Relaxed structures: Fe3SO6

In Fe3SO6, every S atom was replaced by Se or Te. Each began in the structure of Fe3SO6, and the atoms and the lattice relaxed within its symmetry.

Fe3SO6 (R3), spin-polarized, unstable to distortion according to a learned potential, relaxed in LDA (SIESTA):
{"group": "R3", "cell": {"a": 5.081, "c": 14.312}, "sites": [["Fe", "3a", 0, 0, 0.0231], ["Fe", "3a", 0, 0, 0.2028], ["Fe", "3a", 0, 0, 0.4823], ["O", "9b", 0.0073, 0.2842, 0.6253], ["O", "9b", 0.0217, 0.7214, 0.1225], ["S", "3a", 0, 0, 0.6799]]}

Fe3SeO6 (R3), spin-polarized, relaxed in PBEsol (VASP):
{"group": "R3", "cell": {"a": 5.17, "c": 13.77}, "sites": [["Fe", "3a", 0, 0, 0.0113], ["Fe", "3a", 0, 0, 0.2116], ["Fe", "3a", 0, 0, 0.4922], ["O", "9b", 0.0113, 0.7124, 0.1181], ["O", "9b", 0.0367, 0.3689, 0.2868], ["Se", "3a", 0, 0, 0.7018]]}

Fe3TeO6 (R3), spin-polarized, relaxed in r2SCAN (VASP) (doubtful: two programs disagree under PBEsol):
{"group": "R3", "cell": {"a": 5.317, "c": 13.769}, "sites": [["Fe", "3a", 0, 0, 0.0067], ["Fe", "3a", 0, 0, 0.2157], ["Fe", "3a", 0, 0, 0.4979], ["O", "9b", 0.0026, 0.303, 0.617], ["O", "9b", 0.0281, 0.7289, 0.1155], ["Te", "3a", 0, 0, 0.7138]]}

Fe3TeO6 (R3), spin-polarized, relaxed in PBEsol (VASP) (doubtful: two programs disagree under PBEsol):
{"group": "R3", "cell": {"a": 5.244, "c": 13.842}, "sites": [["Fe", "3a", 0, 0, 0.4984], ["Fe", "3a", 0, 0, 0.7821], ["Fe", "3a", 0, 0, 0.9951], ["O", "9b", 0.0014, 0.3104, 0.3854], ["O", "9b", 0.0537, 0.6879, 0.551], ["Te", "3a", 0, 0, 0.2837]]}

Fe3SeO6 (R3), held on the lattice of Fe3SO6, spin-polarized, relaxed in r2SCAN (VASP):
{"group": "R3", "cell": {"a": 5.247, "c": 15.03}, "sites": [["Fe", "3a", 0, 0, 0.5159], ["Fe", "3a", 0, 0, 0.7983], ["Fe", "3a", 0, 0, 0.9781], ["O", "9b", 0.0455, 0.3697, 0.0429], ["O", "9b", 0.0636, 0.695, 0.5438], ["Se", "3a", 0, 0, 0.3162]]}

Fe3SeO6 (R3), held on the lattice of Fe3SO6, spin-polarized, relaxed in PBEsol (VASP):
{"group": "R3", "cell": {"a": 5.185, "c": 15.044}, "sites": [["Fe", "3a", 0, 0, 0.5125], ["Fe", "3a", 0, 0, 0.8004], ["Fe", "3a", 0, 0, 0.9795], ["O", "9b", 0.041, 0.3645, 0.0428], ["O", "9b", 0.0603, 0.6959, 0.5444], ["Se", "3a", 0, 0, 0.3144]]}
